Relaxed structures: Ca2In4SO7

In Ca2In4SO7, every In atom was replaced by Ga or Y. Each began in the structure of Ca2In4SO7, and the atoms and the lattice relaxed within its symmetry.

Ca2In4SO7 (R3m), relaxed in r2SCAN-L (VASP):
{"group": "R3m", "cell": {"a": 6.708, "c": 16.397}, "sites": [["Ca", "3a", 0, 0, 0.4999], ["Ca", "3a", 0, 0, 0.7075], ["In", "3a", 0, 0, 0.1317], ["In", "9b", 0.169, 0.3379, 0.9638], ["O", "3a", 0, 0, 0.365], ["O", "9b", 0.0328, 0.5164, 0.8885], ["O", "9b", 0.1912, 0.3823, 0.7074], ["S", "3a", 0, 0, 0.8668]]}

Ca2In4SO7 (R3m), relaxed in r2SCAN+D3(BJ)-ATM (our DFT code):
{"group": "R3m", "cell": {"a": 6.67, "c": 16.281}, "sites": [["Ca", "3a", 0, 0, 0.4997], ["Ca", "3a", 0, 0, 0.7055], ["In", "3a", 0, 0, 0.1321], ["In", "9b", 0.1689, 0.3377, 0.964], ["O", "3a", 0, 0, 0.3647], ["O", "9b", 0.0331, 0.5165, 0.8889], ["O", "9b", 0.1915, 0.383, 0.7077], ["S", "3a", 0, 0, 0.8661]]}

Ca2Ga4SO7 (R3m), unstable to distortion according to a learned potential, relaxed in PBEsol (our DFT code):
{"group": "R3m", "cell": {"a": 6.284, "c": 15.225}, "sites": [["Ca", "3a", 0, 0, 0.498], ["Ca", "3a", 0, 0, 0.6977], ["Ga", "3a", 0, 0, 0.1306], ["Ga", "9b", 0.1697, 0.3393, 0.9636], ["O", "3a", 0, 0, 0.3601], ["O", "9b", 0.0412, 0.5206, 0.892], ["O", "9b", 0.1965, 0.3931, 0.7092], ["S", "3a", 0, 0, 0.8692]]}

Ca2Ga4SO7 (R3m), unstable to distortion according to a learned potential, relaxed in r2SCAN-L (VASP):
{"group": "R3m", "cell": {"a": 6.313, "c": 15.289}, "sites": [["Ca", "3a", 0, 0, 0.4981], ["Ca", "3a", 0, 0, 0.698], ["Ga", "3a", 0, 0, 0.13], ["Ga", "9b", 0.1698, 0.3396, 0.9635], ["O", "3a", 0, 0, 0.3599], ["O", "9b", 0.0415, 0.5207, 0.8923], ["O", "9b", 0.1969, 0.3938, 0.709], ["S", "3a", 0, 0, 0.8697]]}

Ca2Ga4SO7 (R3m), unstable to distortion according to a learned potential, relaxed in r2SCAN+D3(BJ)-ATM (our DFT code):
{"group": "R3m", "cell": {"a": 6.273, "c": 15.177}, "sites": [["Ca", "3a", 0, 0, 0.4981], ["Ca", "3a", 0, 0, 0.6963], ["Ga", "3a", 0, 0, 0.1306], ["Ga", "9b", 0.1697, 0.3395, 0.9638], ["O", "3a", 0, 0, 0.36], ["O", "9b", 0.0422, 0.5211, 0.8925], ["O", "9b", 0.197, 0.3941, 0.7091], ["S", "3a", 0, 0, 0.8689]]}

Ca2Y4SO7 (R3m), relaxed in PBEsol (our DFT code):
{"group": "R3m", "cell": {"a": 6.871, "c": 16.847}, "sites": [["Ca", "3a", 0, 0, 0.5033], ["Ca", "3a", 0, 0, 0.7124], ["O", "3a", 0, 0, 0.3681], ["O", "9b", 0.0355, 0.5178, 0.8879], ["O", "9b", 0.1904, 0.3808, 0.7044], ["S", "3a", 0, 0, 0.8637], ["Y", "3a", 0, 0, 0.1303], ["Y", "9b", 0.1708, 0.3416, 0.9651]]}

Ca2Y4SO7 (R3m), relaxed in r2SCAN-L (VASP):
{"group": "R3m", "cell": {"a": 6.907, "c": 16.93}, "sites": [["Ca", "3a", 0, 0, 0.2873], ["Ca", "3a", 0, 0, 0.4967], ["O", "3a", 0, 0, 0.632], ["O", "9b", 0.0474, 0.5237, 0.6289], ["O", "9b", 0.1843, 0.3687, 0.4454], ["S", "3a", 0, 0, 0.136], ["Y", "3a", 0, 0, 0.8698], ["Y", "9b", 0.0081, 0.5041, 0.3684]]}

Ca2Y4SO7 (R3m), relaxed in r2SCAN+D3(BJ)-ATM (our DFT code):
{"group": "R3m", "cell": {"a": 6.901, "c": 16.906}, "sites": [["Ca", "3a", 0, 0, 0.5032], ["Ca", "3a", 0, 0, 0.7117], ["O", "3a", 0, 0, 0.3681], ["O", "9b", 0.035, 0.5175, 0.8882], ["O", "9b", 0.1904, 0.3809, 0.7045], ["S", "3a", 0, 0, 0.8633], ["Y", "3a", 0, 0, 0.1303], ["Y", "9b", 0.1708, 0.3415, 0.9651]]}

Ca2Y4SO7 (R3m), held on the lattice of Ca2In4SO7, relaxed in r2SCAN (our DFT code):
{"group": "R3m", "cell": {"a": 6.687, "c": 16.332}, "sites": [["Ca", "3a", 0, 0, 0.5015], ["Ca", "3a", 0, 0, 0.7023], ["O", "3a", 0, 0, 0.3682], ["O", "9b", 0.0249, 0.5124, 0.8897], ["O", "9b", 0.1898, 0.3796, 0.7076], ["S", "3a", 0, 0, 0.858], ["Y", "3a", 0, 0, 0.1323], ["Y", "9b", 0.1691, 0.3383, 0.9654]]}

Ca2Y4SO7 (R3m), held on the lattice of Ca2In4SO7, relaxed in PBEsol (our DFT code):
{"group": "R3m", "cell": {"a": 6.671, "c": 16.313}, "sites": [["Ca", "3a", 0, 0, 0.5017], ["Ca", "3a", 0, 0, 0.7037], ["O", "3a", 0, 0, 0.3682], ["O", "9b", 0.026, 0.513, 0.8892], ["O", "9b", 0.1897, 0.3795, 0.7073], ["S", "3a", 0, 0, 0.8586], ["Y", "3a", 0, 0, 0.132], ["Y", "9b", 0.1693, 0.3386, 0.9653]]}

Ca2Y4SO7 (R3m), held on the lattice of Ca2In4SO7, relaxed in r2SCAN-L (VASP):
{"group": "R3m", "cell": {"a": 6.708, "c": 16.397}, "sites": [["Ca", "3a", 0, 0, 0.5018], ["Ca", "3a", 0, 0, 0.7043], ["O", "3a", 0, 0, 0.3682], ["O", "9b", 0.0264, 0.5132, 0.8892], ["O", "9b", 0.1899, 0.3797, 0.7072], ["S", "3a", 0, 0, 0.8591], ["Y", "3a", 0, 0, 0.1319], ["Y", "9b", 0.1693, 0.3386, 0.9652]]}

Ca2Y4SO7 (R3m), held on the lattice of Ca2In4SO7, relaxed in r2SCAN+D3(BJ)-ATM (our DFT code):
{"group": "R3m", "cell": {"a": 6.67, "c": 16.281}, "sites": [["Ca", "3a", 0, 0, 0.5013], ["Ca", "3a", 0, 0, 0.7012], ["O", "3a", 0, 0, 0.3681], ["O", "9b", 0.0239, 0.5119, 0.8899], ["O", "9b", 0.1897, 0.3794, 0.7079], ["S", "3a", 0, 0, 0.8574], ["Y", "3a", 0, 0, 0.1325], ["Y", "9b", 0.1689, 0.3379, 0.9654]]}
